Relaxed structures: NbRuCu

In NbRuCu, one Nb atom in 9 was replaced by Ti, Hf or Ta. All runs used one cell of 27 atoms, in which the atoms and the lattice relaxed.

NbRuCu (I4mm), relaxed in r2SCAN+SOC:
{"group": "I4mm", "cell": {"a": 3.246, "c": 8.281}, "sites": [["Cu", "2a", 0, 0, 0.3292], ["Nb", "2a", 0, 0, 0.9991], ["Ru", "2a", 0, 0, 0.6608]]}

NbRuCu (I4mm), relaxed in HSE06:
{"group": "I4mm", "cell": {"a": 3.237, "c": 8.283}, "sites": [["Cu", "2a", 0, 0, 0.3289], ["Nb", "2a", 0, 0, 0.0003], ["Ru", "2a", 0, 0, 0.6598]]}

Ti substituting for Nb in NbRuCu (I4mm), 1 in 9, relaxed in r2SCAN:
{"group": "I4mm", "cell": {"a": 9.714, "c": 8.269}, "sites": [["Cu", "2a", 0, 0, 0.3272], ["Cu", "8c", 0.1638, 0.1638, 0.8302], ["Cu", "8d", 0, 0.3344, 0.3293], ["Nb", "8c", 0.167, 0.167, 0.4984], ["Nb", "8d", 0, 0.3313, 0.9989], ["Ru", "2a", 0, 0, 0.6561], ["Ru", "8c", 0.167, 0.167, 0.1617], ["Ru", "8d", 0, 0.3333, 0.6604], ["Ti", "2a", 0, 0, 0.0033]]}

Ti substituting for Nb in NbRuCu (I4mm), 1 in 9, relaxed in PBEsol:
{"group": "I4mm", "cell": {"a": 9.657, "c": 8.227}, "sites": [["Cu", "2a", 0, 0, 0.3274], ["Cu", "8c", 0.1641, 0.1641, 0.8302], ["Cu", "8d", 0, 0.3341, 0.3295], ["Nb", "8c", 0.167, 0.167, 0.4988], ["Nb", "8d", 0, 0.3313, 0.9992], ["Ru", "2a", 0, 0, 0.656], ["Ru", "8c", 0.1669, 0.1669, 0.161], ["Ru", "8d", 0, 0.3335, 0.6601], ["Ti", "2a", 0, 0, 0.0033]]}

Ti substituting for Nb in NbRuCu (I4mm), 1 in 9, relaxed in r2SCAN+SOC:
{"group": "I4mm", "cell": {"a": 9.717, "c": 8.263}, "sites": [["Cu", "2a", 0, 0, 0.3272], ["Cu", "8c", 0.1639, 0.1639, 0.8302], ["Cu", "8d", 0, 0.3343, 0.3293], ["Nb", "8c", 0.167, 0.167, 0.4982], ["Nb", "8d", 0, 0.3313, 0.9988], ["Ru", "2a", 0, 0, 0.6563], ["Ru", "8c", 0.167, 0.167, 0.1618], ["Ru", "8d", 0, 0.3333, 0.6606], ["Ti", "2a", 0, 0, 0.003]]}

Ti substituting for Nb in NbRuCu (I4mm), 1 in 9, relaxed in HSE06:
{"group": "I4mm", "cell": {"a": 9.694, "c": 8.259}, "sites": [["Cu", "2a", 0, 0, 0.3268], ["Cu", "8c", 0.1638, 0.1638, 0.8298], ["Cu", "8d", 0, 0.3344, 0.3289], ["Nb", "8c", 0.167, 0.167, 0.4996], ["Nb", "8d", 0, 0.3313, 0.0003], ["Ru", "2a", 0, 0, 0.6544], ["Ru", "8c", 0.1672, 0.1672, 0.1609], ["Ru", "8d", 0, 0.3333, 0.6595], ["Ti", "2a", 0, 0, 0.0049]]}

Hf substituting for Nb in NbRuCu (I4mm), 1 in 9, relaxed in r2SCAN:
{"group": "I4mm", "cell": {"a": 9.763, "c": 8.288}, "sites": [["Cu", "2a", 0, 0, 0.3266], ["Cu", "8c", 0.167, 0.167, 0.8293], ["Cu", "8d", 0, 0.3341, 0.3296], ["Hf", "2a", 0, 0, 0.9967], ["Nb", "8c", 0.1666, 0.1666, 0.4985], ["Nb", "8d", 0, 0.3329, 0], ["Ru", "2a", 0, 0, 0.6526], ["Ru", "8c", 0.1699, 0.1699, 0.163], ["Ru", "8d", 0, 0.3332, 0.661]]}

Hf substituting for Nb in NbRuCu (I4mm), 1 in 9, relaxed in PBEsol:
{"group": "I4mm", "cell": {"a": 9.708, "c": 8.242}, "sites": [["Cu", "2a", 0, 0, 0.3263], ["Cu", "8c", 0.1671, 0.1671, 0.8293], ["Cu", "8d", 0, 0.3336, 0.3299], ["Hf", "2a", 0, 0, 0.997], ["Nb", "8c", 0.1666, 0.1666, 0.4989], ["Nb", "8d", 0, 0.3329, 0.0004], ["Ru", "2a", 0, 0, 0.6525], ["Ru", "8c", 0.1703, 0.1703, 0.1621], ["Ru", "8d", 0, 0.3336, 0.6608]]}

Hf substituting for Nb in NbRuCu (I4mm), 1 in 9, relaxed in r2SCAN+SOC:
{"group": "I4mm", "cell": {"a": 9.765, "c": 8.282}, "sites": [["Cu", "2a", 0, 0, 0.3265], ["Cu", "8c", 0.167, 0.167, 0.8293], ["Cu", "8d", 0, 0.334, 0.3296], ["Hf", "2a", 0, 0, 0.9967], ["Nb", "8c", 0.1666, 0.1666, 0.4984], ["Nb", "8d", 0, 0.3329, 0.9999], ["Ru", "2a", 0, 0, 0.6528], ["Ru", "8c", 0.1698, 0.1698, 0.1631], ["Ru", "8d", 0, 0.3332, 0.6611]]}

Hf substituting for Nb in NbRuCu (I4mm), 1 in 9, relaxed in HSE06:
{"group": "I4mm", "cell": {"a": 9.746, "c": 8.281}, "sites": [["Cu", "2a", 0, 0, 0.3261], ["Cu", "8c", 0.1671, 0.1671, 0.8289], ["Cu", "8d", 0, 0.3341, 0.3293], ["Hf", "2a", 0, 0, 0.9972], ["Nb", "8c", 0.1667, 0.1667, 0.4996], ["Nb", "8d", 0, 0.333, 0.0016], ["Ru", "2a", 0, 0, 0.6511], ["Ru", "8c", 0.17, 0.17, 0.1625], ["Ru", "8d", 0, 0.333, 0.66]]}

Ta substituting for Nb in NbRuCu (I4mm), 1 in 9, relaxed in r2SCAN:
{"group": "I4mm", "cell": {"a": 9.731, "c": 8.286}, "sites": [["Cu", "2a", 0, 0, 0.3284], ["Cu", "8c", 0.166, 0.166, 0.8296], ["Cu", "8d", 0, 0.3336, 0.3292], ["Nb", "8c", 0.1666, 0.1666, 0.499], ["Nb", "8d", 0, 0.333, 0.9991], ["Ru", "2a", 0, 0, 0.6606], ["Ru", "8c", 0.167, 0.167, 0.1609], ["Ru", "8d", 0, 0.3332, 0.6605], ["Ta", "2a", 0, 0, 0.9996]]}

Ta substituting for Nb in NbRuCu (I4mm), 1 in 9, relaxed in PBEsol:
{"group": "I4mm", "cell": {"a": 9.679, "c": 8.237}, "sites": [["Cu", "2a", 0, 0, 0.3285], ["Cu", "8c", 0.1662, 0.1662, 0.8296], ["Cu", "8d", 0, 0.3336, 0.3292], ["Nb", "8c", 0.1666, 0.1666, 0.4994], ["Nb", "8d", 0, 0.3331, 0.9995], ["Ru", "2a", 0, 0, 0.6604], ["Ru", "8c", 0.167, 0.167, 0.1604], ["Ru", "8d", 0, 0.3331, 0.6601], ["Ta", "2a", 0, 0, 0.9996]]}

Ta substituting for Nb in NbRuCu (I4mm), 1 in 9, relaxed in r2SCAN+SOC:
{"group": "I4mm", "cell": {"a": 9.734, "c": 8.282}, "sites": [["Cu", "2a", 0, 0, 0.3285], ["Cu", "8c", 0.166, 0.166, 0.8297], ["Cu", "8d", 0, 0.3336, 0.3292], ["Nb", "8c", 0.1666, 0.1666, 0.499], ["Nb", "8d", 0, 0.333, 0.999], ["Ru", "2a", 0, 0, 0.6608], ["Ru", "8c", 0.1669, 0.1669, 0.1609], ["Ru", "8d", 0, 0.3331, 0.6605], ["Ta", "2a", 0, 0, 0.9995]]}

Ta substituting for Nb in NbRuCu (I4mm), 1 in 9, relaxed in HSE06:
{"group": "I4mm", "cell": {"a": 9.708, "c": 8.286}, "sites": [["Cu", "2a", 0, 0, 0.3282], ["Cu", "8c", 0.1663, 0.1663, 0.8292], ["Cu", "8d", 0, 0.3336, 0.329], ["Nb", "8c", 0.1666, 0.1666, 0.5003], ["Nb", "8d", 0, 0.3331, 0.0004], ["Ru", "2a", 0, 0, 0.6595], ["Ru", "8c", 0.167, 0.167, 0.1599], ["Ru", "8d", 0, 0.3332, 0.6596], ["Ta", "2a", 0, 0, 0.0003]]}
